Relaxed structures: FeCoSb4

One point defect at a time was put into FeCoSb4: Co-on-Fe antisite; Fe-on-Co antisite; Fe-on-Sb antisite (next to 2 Co and 1 Fe). The perfect cell has 24 atoms. Its lattice was held, and the atoms relaxed.

A neutral Co-on-Fe antisite in FeCoSb4 (P2/m), 24-atom cell, spin-polarized, relaxed in PBEsol:
{"group": "C2/m", "cell": {"a": 11.349, "b": 12.883, "c": 8.534, "beta": 131.52}, "sites": [["Co", "2a", 0, 0, 0], ["Co", "4h", 0, 0.1251, 0.5], ["Co", "4h", 0, 0.3757, 0.5], ["Fe", "2b", 0, 0.5, 0], ["Fe", "4g", 0, 0.2493, 0], ["Sb", "4i", 0.079, 0.5, 0.3542], ["Sb", "4i", 0.0805, 0, 0.3572], ["Sb", "8j", 0.0797, 0.2501, 0.3547], ["Sb", "8j", 0.2247, 0.3754, 0.1451], ["Sb", "8j", 0.2251, 0.1256, 0.1445]]}

A neutral Fe-on-Co antisite in FeCoSb4 (P2/m), 24-atom cell, spin-polarized, relaxed in PBEsol:
{"group": "C2/m", "cell": {"a": 11.349, "b": 12.883, "c": 8.534, "beta": 131.52}, "sites": [["Co", "2d", 0, 0.5, 0.5], ["Co", "4h", 0, 0.2484, 0.5], ["Fe", "2c", 0, 0, 0.5], ["Fe", "4g", 0, 0.1233, 0], ["Fe", "4g", 0, 0.3726, 0], ["Sb", "4i", 0.2243, 0.5, 0.1465], ["Sb", "4i", 0.2264, 0, 0.1442], ["Sb", "8j", 0.0795, 0.1239, 0.3529], ["Sb", "8j", 0.0799, 0.3741, 0.3546], ["Sb", "8j", 0.2247, 0.2496, 0.1444]]}

A neutral Fe-on-Sb antisite (next to 2 Co and 1 Fe) in FeCoSb4 (P2/m), 24-atom cell, spin-polarized, relaxed in PBEsol:
24
Lattice="-5.6583 0 -6.3891 5.6905 0 -6.3899 5.6744 -6.4415 -0.0004" pbc="T T T"
Fe 0.104 0 -12.587
Sb 3.972 -4.803 -11.84
Sb 1.099 -3.065 -10.531
Fe 1.092 0 -10.462
Co 2.824 -4.679 -9.594
Co 2.868 -1.547 -9.594
Sb -1.1 0 -8.828
Sb 4.591 -3.198 -8.642
Sb 1.753 -4.811 -7.31
Sb 7.415 -4.85 -7.346
Sb 1.741 -1.592 -7.346
Fe 5.687 -3.264 -6.395
Fe 0.013 -3.177 -6.395
Fe 0.025 0 -6.423
Sb 3.961 -4.873 -5.461
Sb -1.713 -1.569 -5.46
Sb 3.956 -1.639 -5.45
Sb 1.083 -3.377 -4.142
Sb 1.189 0 -4.11
Co 2.852 -4.895 -3.205
Co 2.808 -1.763 -3.205
Sb 4.575 -3.244 -2.252
Sb -1.062 0 -2.242
Sb 1.737 -1.63 -0.92
